Relaxed structures: Ag3NbSeTe3

The Se and Te atoms of Ag3NbSeTe3 were arranged in different patterns on the sites that they share. All patterns used one cell of 16 atoms with 8 of these sites, and the atoms and the lattice relaxed.

Ag3NbSeTe3 (R3m), relaxed in HSE06 (VASP):
{"group": "R3m", "cell": {"a": 8.953, "c": 11.468}, "sites": [["Ag", "9b", 0.1675, 0.3351, 0.0016], ["Nb", "3a", 0, 0, 0.1667], ["Se", "3a", 0, 0, 0.955], ["Te", "9b", 0.0067, 0.5034, 0.9103]]}

Ag3NbSeTe3 (R3m), Cm order with 50% unlike pairs, relaxed in HSE06 (VASP):
{"group": "R3m", "cell": {"a": 8.953, "c": 11.468}, "sites": [["Ag", "9b", 0.1675, 0.3351, 0.0016], ["Nb", "3a", 0, 0, 0.1667], ["Se", "3a", 0, 0, 0.9549], ["Te", "9b", 0.0067, 0.5034, 0.9103]]}

Ag3NbSeTe3 (R3m), Cm order with 50% unlike pairs, relaxed in PBEsol (VASP):
{"group": "R3m", "cell": {"a": 8.673, "c": 11.146}, "sites": [["Ag", "9b", 0.0016, 0.5008, 0.6708], ["Nb", "3a", 0, 0, 0.1726], ["Se", "3a", 0, 0, 0.3928], ["Te", "9b", 0.0065, 0.5032, 0.4265]]}

Ag3NbSeTe3 (R3m), Cm order with 50% unlike pairs, relaxed in r2SCAN (VASP):
{"group": "R3m", "cell": {"a": 8.86, "c": 11.347}, "sites": [["Ag", "9b", 0.1676, 0.3352, 0.0016], ["Nb", "3a", 0, 0, 0.1668], ["Se", "3a", 0, 0, 0.9506], ["Te", "9b", 0.0002, 0.5001, 0.9118]]}

Ag3NbSeTe3 (Ima2), Cm order with 42% unlike pairs, relaxed in PBEsol (VASP):
{"group": "Ima2", "cell": {"a": 8.679, "b": 8.959, "c": 12.466}, "sites": [["Ag", "4a", 0, 0, 0.333], ["Ag", "4a", 0, 0, 0.8366], ["Ag", "4b", 0.25, 0.2453, 0.0835], ["Nb", "4b", 0.25, 0.2495, 0.3331], ["Se", "4b", 0.25, 0.0253, 0.2194], ["Te", "4b", 0.25, 0.0055, 0.7074], ["Te", "8c", 0.0048, 0.7491, 0.9579]]}

Ag3NbSeTe3 (Ima2), Cm order with 42% unlike pairs, relaxed in r2SCAN (VASP):
{"group": "Ima2", "cell": {"a": 8.871, "b": 9.126, "c": 12.716}, "sites": [["Ag", "4a", 0, 0, 0.3361], ["Ag", "4a", 0, 0, 0.8333], ["Ag", "4b", 0.25, 0.2459, 0.5832], ["Nb", "4b", 0.25, 0.2498, 0.8332], ["Se", "4b", 0.25, 0.0297, 0.7217], ["Te", "4b", 0.25, 0.0092, 0.2098], ["Te", "8c", 0.0004, 0.2497, 0.9557]]}

Ag3NbSeTe3 (Ima2), relaxed in HSE06 (VASP):
{"group": "Ima2", "cell": {"a": 8.953, "b": 9.231, "c": 12.851}, "sites": [["Ag", "4a", 0, 0, 0.006], ["Ag", "4a", 0, 0, 0.5031], ["Ag", "4b", 0.25, 0.2461, 0.2561], ["Nb", "4b", 0.25, 0.2498, 0.0063], ["Se", "4b", 0.25, 0.0344, 0.1155], ["Te", "4b", 0.25, 0.0141, 0.6271], ["Te", "8c", 0.005, 0.2497, 0.8861]]}

Ag3NbSeTe3 (Ima2), relaxed in PBEsol (VASP):
{"group": "Ima2", "cell": {"a": 8.68, "b": 8.959, "c": 12.466}, "sites": [["Ag", "4a", 0, 0, 0.3329], ["Ag", "4a", 0, 0, 0.8366], ["Ag", "4b", 0.25, 0.2454, 0.0835], ["Nb", "4b", 0.25, 0.2495, 0.3331], ["Se", "4b", 0.25, 0.0253, 0.2194], ["Te", "4b", 0.25, 0.0055, 0.7074], ["Te", "8c", 0.0047, 0.7491, 0.9579]]}

Ag3NbSeTe3 (Ima2), relaxed in r2SCAN (VASP):
{"group": "Ima2", "cell": {"a": 8.871, "b": 9.126, "c": 12.716}, "sites": [["Ag", "4a", 0, 0, 0.1668], ["Ag", "4a", 0, 0, 0.6639], ["Ag", "4b", 0.25, 0.2459, 0.4168], ["Nb", "4b", 0.25, 0.2498, 0.1668], ["Se", "4b", 0.25, 0.0297, 0.2783], ["Te", "4b", 0.25, 0.0091, 0.7901], ["Te", "8c", 0.0004, 0.2496, 0.0443]]}
